Relaxed structures: Ba2SnTiO6

In Ba2SnTiO6, a fraction x of the Ba atoms was replaced by Sr. Every composition used one cell of 10 atoms with 2 of these sites, and the atoms and the lattice relaxed.

Ba2SnTiO6 (Fm-3m), relaxed in RPBE (GPAW):
{"group": "Fm-3m", "cell": {"a": 8.278}, "sites": [["Ba", "8c", 0.25, 0.25, 0.25], ["O", "24e", 0, 0, 0.256], ["Sn", "4a", 0, 0, 0], ["Ti", "4b", 0, 0, 0.5]]}

BaSrSnTiO6 (F-43m), relaxed in PBE (ABINIT):
{"group": "F-43m", "cell": {"a": 8.115}, "sites": [["Ba", "4b", 0, 0, 0.5], ["O", "24g", 0.0062, 0.25, 0.75], ["Sn", "4c", 0.25, 0.25, 0.25], ["Sr", "4a", 0, 0, 0], ["Ti", "4d", 0.25, 0.25, 0.75]]}

BaSrSnTiO6 (F-43m), relaxed in RPBE (GPAW):
{"group": "F-43m", "cell": {"a": 8.201}, "sites": [["Ba", "4b", 0, 0, 0.5], ["O", "24g", 0.0057, 0.25, 0.25], ["Sn", "4d", 0.25, 0.25, 0.75], ["Sr", "4a", 0, 0, 0], ["Ti", "4c", 0.25, 0.25, 0.25]]}

Sr2SnTiO6 (Fm-3m), unstable to distortion according to a learned potential, relaxed in PBE (ABINIT):
{"group": "Fm-3m", "cell": {"a": 8.038}, "sites": [["O", "24e", 0, 0, 0.244], ["Sn", "4b", 0, 0, 0.5], ["Sr", "8c", 0.25, 0.25, 0.25], ["Ti", "4a", 0, 0, 0]]}

Sr2SnTiO6 (Fm-3m), unstable to distortion according to a learned potential, relaxed in RPBE (GPAW):
{"group": "Fm-3m", "cell": {"a": 8.118}, "sites": [["O", "24e", 0, 0, 0.2445], ["Sn", "4b", 0, 0, 0.5], ["Sr", "8c", 0.25, 0.25, 0.25], ["Ti", "4a", 0, 0, 0]]}
